AlAu7 (P2/m)

AlAu7 was modelled from AgCu7 (P2/m) by replacing Ag by Al, then replacing Cu by Au.

VASP relaxed the cell in r2SCAN, with PBE PAW potentials (Al, Au), a 500 eV cutoff, Gaussian smearing of 0.1 eV. A copy was also relaxed with PBEsol (VASP), the machine-learned potential SevenNet-0 and BEEF-vdW (VASP).

Computing times, on virtual CPUs of a shared AMD EPYC server
Method | k-points | One run
r2SCAN (VASP) | 9×15×5 | 3.9 min on 16 CPUs
PBEsol (VASP) | 9×15×5 | 3.2 min on 4 CPUs
BEEF-vdW (VASP) | 9×15×5 | 2.5 min on 12 CPUs
SevenNet-0 | n/a | under 1 s on 1 CPU
One run is the wall time to compute the 8-atom cell from scratch, at fixed geometry with those k-points, plus any analysis of its bands, orbitals and charges, which differs between methods.

The cell's proportions changed by 90% as it relaxed. BEEF-vdW is a GGA with nonlocal correlation for dispersion forces, fitted with surface chemistry in mind. The density of states is a broadened average over interpolated bands, and can be 20% or more from the value at the Fermi level itself.

The crystal is monoclinic (P2/m). Its primitive cell in POSCAR format:
AlAu7
1.0
4.0864 0 -0.6664
0 4.0634 0
-2.6941 0 8.7104
Au Al
7 1
Direct
0 0 0
0.5 0.5 0
0 0.5 0.5
0.2409 0 0.7416
0.7591 0 0.2584
0.2634 0.5 0.2619
0.7366 0.5 0.7381
0.5 0 0.5

Property | r2SCAN | PBEsol | SevenNet-0 | BEEF-vdW
Formation energy (eV/atom) | −0.102 | −0.128 | −0.129 | −0.082
Volume per atom (Å³) | 17.17 | 16.70 | 17.77 | 18.15
Bulk modulus (GPa) | n/a | n/a | 131 | n/a
Density of states at E_F (states/eV per atom) | 0.31 | 0.34 | n/a | 0.33

It has no band gap in r2SCAN.

At 0 K, SevenNet-0 finds a vibration that is very soft or unstable.